Magnetic moments of Dy6Mn7Al16 (I4/mmm)

The starting structure is that of Zr6Ru7Al16 (Fm-3m), with Zr replaced by Dy, and Ru replaced by Mn.

VASP relaxed the atoms and the lattice in PBE, with PBE PAW potentials (Al, Mn_pv, Dy_3), a 520 eV cutoff, Gaussian smearing of 0.1 eV and 4×4×4 k-points along the computed cell's own vectors. The spins are collinear and spin–orbit coupling is left out, so no moment has an orbital part. An atom's moment is the part within a sphere round it, so the atoms' moments needn't add up to the cell's. In a test, such moments on V to Ni lay typically 0.2 to 0.4 μB from measured ordered moments. In a test, a search of spin orders like the one below ended with antiparallel spins for three in four known antiferromagnets, and with parallel ones for seven in eight ferromagnets.

Computing times, on virtual CPUs of a shared Intel Xeon server
Method | k-points | Work | Runs | Total CPU time
PBE (VASP) | 4×4×4 | 1 cell of 29 atoms, relaxed | 8 | 8.2 h
A total includes any relaxation, mostly from another method's geometry, and further runs for band edges, spin states, other properties or references, whose cells and meshes can differ.

The 4f electrons of Dy are frozen in the core, as in Dy³⁺, so no computed moment includes theirs. By Hund's rules the free ion has 10 μB, from spin and orbit together, and a crystal's field can lower that. The PBE formation energy is against the pure elements, each relaxed by the same method, and has no fitted corrections. In a test on known compounds, such values lay typically 0.05 eV per atom from measured enthalpies, and over 0.18 in one case of ten. It doesn't show whether the crystal is stable against other compounds.

The crystal is tetragonal (I4/mmm). Its 29-atom cell in extended XYZ format, in Å:
29
Lattice="0 6.2906 6.4666 6.2906 0 6.4666 6.2906 6.2906 0" pbc="T T T"
Al 4.153 4.153 4.29
Al 2.137 2.137 4.29
Al 4.153 2.137 2.176
Al 2.137 4.153 2.176
Al 8.428 8.428 8.643
Al 10.444 10.444 8.643
Al 10.444 8.428 10.757
Al 8.428 10.444 10.757
Al 1.5 1.5 1.66
Al 4.79 4.79 1.66
Al 1.5 4.79 4.807
Al 4.79 1.5 4.807
Al 11.081 11.081 11.273
Al 7.791 7.791 11.273
Al 7.791 11.081 8.127
Al 11.081 7.791 8.127
Mn 0 3.145 3.233
Mn 6.291 3.145 3.233
Mn 3.145 0 3.233
Mn 3.145 3.145 0
Mn 3.145 6.291 3.233
Mn 3.145 3.145 6.467
Mn 0 0 0
Dy 3.63 6.291 6.467
Dy 8.951 6.291 6.467
Dy 6.291 3.63 6.467
Dy 6.291 6.291 3.928
Dy 6.291 8.951 6.467
Dy 6.291 6.291 9.005

Spin moments in μB, without the 4f electrons of Dy, in the same order of atoms:
PBE: −0.01 −0.01 −0.01 −0.01 −0.01 −0.01 −0.01 −0.01 0.00 0.00 0.00 0.00 0.00 0.00 0.00 0.00 2.46 2.46 2.46 −2.76 2.46 −2.76 −2.96 −0.03 −0.03 −0.03 −0.25 −0.03 −0.25

Net spin moment of the 29-atom cell, without the 4f electrons of Dy: PBE gives 0.24 μB
Formation energy: PBE gives −0.324 eV/atom
Volume: PBE gives 17.65 Å³ per atom

In PBE the state given has antiparallel spins that don't cancel, and no gap or one of under 0.1 eV. Its spins started with sizes of 4 μB on Mn. The crystal was first relaxed from a start with parallel spins, and two other patterns of signs were then tried at that geometry. The lower lay 4 meV per atom of Mn below the first state, so it was relaxed in its turn and is the one given. The first had parallel spins, with a net moment of 16.92 μB for this cell. So small a difference leaves the true order open. The relaxation kept the symmetry of the atoms and their starting spins. Any distortions of under 0.02 Å were then averaged out. The crystal started in the space group Fm-3m and ended in I4/mmm. That change may belong to this one state at 0 K, and need not be seen in a sample.